Crystal record: Au5Zn2Al2 (C2/m)

The starting structure is a calculated one from the Alexandria database (agm005567424).

Our DFT code relaxed the cell in r2SCAN, with our DFT code's soft PAW datasets, plane waves to 500 eV, Gaussian smearing of 0.1 eV. A copy was also relaxed with PBEsol (our DFT code) and the machine-learned potential PET-OMAD-S.

Computing times, on virtual CPUs of a shared Intel Xeon server
Method | k-points | One run
r2SCAN (our DFT code) | 7×7×6 | 2.5 min on 2 CPUs
r2SCAN (GPAW) | 7×7×6 | not given
PBEsol (our DFT code) | 7×7×6 | 2.4 min on 1 CPU
r2SCAN+SOC (our DFT code) | 7×7×6 | 3.5 min on 4 CPUs
TM (VASP) | 7×7×6 | not given
HSE06 (our DFT code) | 7×7×6 | 2.5 min on 8 CPUs
PET-OMAD-S | n/a | under 1 s on 1 CPU
One run is the wall time to compute the 9-atom cell from scratch, at fixed geometry with those k-points, plus any analysis of its bands, orbitals and charges, which differs between methods.

The density of states is a broadened average over interpolated bands, and can be 20% or more from the value at the Fermi level itself.

The crystal is monoclinic (C2/m). Its primitive cell in JSON:
{"lattice_angstrom": [[6.6025, -2.1912, 0.0206], [6.6025, 2.1912, 0.0206], [-1.4979, 0.0, 5.187]], "species": ["Al", "Al", "Zn", "Zn", "Au", "Au", "Au", "Au", "Au"], "fractional": [[0.1973, 0.1973, 0.2967], [0.8027, 0.8027, 0.7033], [0.4038, 0.4038, 0.0963], [0.5962, 0.5962, 0.9037], [0.0, 0.0, 0.0], [0.1935, 0.1935, 0.7896], [0.8065, 0.8065, 0.2104], [0.4005, 0.4005, 0.5855], [0.5995, 0.5995, 0.4145]]}

Formation energy (eV/atom): r2SCAN gives −0.263, PBEsol gives −0.272, PET-OMAD-S gives −0.266
Volume per atom (Å³): r2SCAN gives 16.69, PBEsol gives 16.42, PET-OMAD-S gives 16.38
Density of states at E_F (states/eV per atom): r2SCAN gives 0.24, PBEsol gives 0.25
Highest phonon at Γ (cm⁻¹): PBEsol gives 270, PET-OMAD-S gives 279

It has no band gap in r2SCAN. It has none in HSE06 either.

At 0 K, PET-OMAD-S finds almost no stiffness against one strain.